Tetragonal LaIrGa5 from first principles

This crystal was modelled from LuCoGa5 (P4/mmm) by replacing Lu by La, then replacing Co by Ir.

VASP relaxed the cell in r2SCAN, with PBE PAW potentials (Ga_d, La, Ir), a 450 eV cutoff, Gaussian smearing of 0.1 eV. A copy was also relaxed with PBEsol (VASP) and the machine-learned potential PET-OMat-S.

Computing times, on virtual CPUs of a shared Intel Xeon server
Method | k-points | One run
r2SCAN (VASP) | 8×8×5 | not given
r2SCAN (GPAW) | 8×8×5 | 2.7 min on 8 CPUs
PBEsol (VASP) | 8×8×5 | not given
LAK (VASP) | 8×8×5 | not given
PET-OMat-S | n/a | under 1 s on 1 CPU
One run is the wall time to compute the 7-atom cell from scratch, at fixed geometry with those k-points, plus any analysis of its bands, orbitals and charges, which differs between methods.

The density of states is a broadened average over interpolated bands, and can be 20% or more from the value at the Fermi level itself.

Tetragonal, P4/mmm (No. 123), with a = 4.407 Å, c = 7.013 Å
Ir 1b (0, 0, 1/2)
Ga 4i (0, 1/2, 0.312), 1c (1/2, 1/2, 0)
La 1a (0, 0, 0)

Method | Formation energy (eV/atom) | Volume per atom (Å³) | Bulk modulus (GPa) | Density of states at E_F (states/eV per atom)
r2SCAN | −0.597 | 19.46 | n/a | 0.29
PBEsol | −0.571 | 19.03 | n/a | 0.31
PET-OMat-S | −0.550 | 19.95 | 80 | n/a

It has no band gap in r2SCAN.

At 0 K, PET-OMat-S finds no imaginary vibration in a supercell of 28 atoms.